Crystal record: TiMo2NbTe7Se (Pm)

TiMo2NbTe7Se was derived from TiMo2NbSe8 (Pmm2; itself made from MoSe2 by substitution) by replacing 87.5% of the Se by Te in an ordered pattern.

Structure relaxed by r2SCAN+rVV10 in the program VASP. Relaxed separately: rev-vdW-DF2 (VASP).

Computing times, on virtual CPUs of a shared Intel Xeon server
Method | k-points | One run
r2SCAN+rVV10 (VASP) | 9×3×6 | 2.4 min on 16 CPUs
rev-vdW-DF2 (VASP) | 9×3×6 | 3.2 min on 12 CPUs
mBEEF (VASP) | 9×3×6 | 4.3 min on 8 CPUs
One run is the wall time to compute the 12-atom cell from scratch, at fixed geometry with those k-points, plus any analysis of its bands, orbitals and charges, which differs between methods.

The density of states is a broadened average over interpolated bands, and can be 20% or more from the value at the Fermi level itself.

data_TiMo2NbTe7Se
_symmetry_space_group_name_H-M 'Pm'
_symmetry_Int_Tables_number 6
_cell_length_a 6.259
_cell_length_b 3.593
_cell_length_c 13.792
_cell_angle_alpha 90
_cell_angle_beta 90.02
_cell_angle_gamma 90
loop_
_atom_site_label
_atom_site_fract_x
_atom_site_fract_y
_atom_site_fract_z
Ti1 0.8442 0.5 0.4933
Te1 0.6606 0 0.3674
Te2 0.8348 0.5 0.8653
Te3 0.6669 0 0.6225
Te4 0.8366 0.5 0.1374
Se1 0.1711 0.5 0.3829
Te5 0.33 0 0.8746
Te6 0.1739 0.5 0.6294
Te7 0.329 0 0.1286
Nb1 0.6803 0 0.0014
Mo1 0.3214 0 0.4963
Mo2 0.1512 0.5 0.0009

Property | Method and value
Formation energy (eV/atom) | r2SCAN+rVV10 gives −0.473, rev-vdW-DF2 gives −0.404
Volume per atom (Å³) | r2SCAN+rVV10 gives 25.85, rev-vdW-DF2 gives 25.31
Density of states within 0.4 eV of E_F (states/eV per atom) | r2SCAN+rVV10 gives 0.59, rev-vdW-DF2 gives 0.70

It has no band gap in r2SCAN+rVV10, and the states at the Fermi level are mainly Mo d and Te p.

Its r2SCAN+rVV10 energy of mixing from TiMo2NbSe8 and TiMo2NbTe8 in the Pmm2 structure is +13 meV/atom.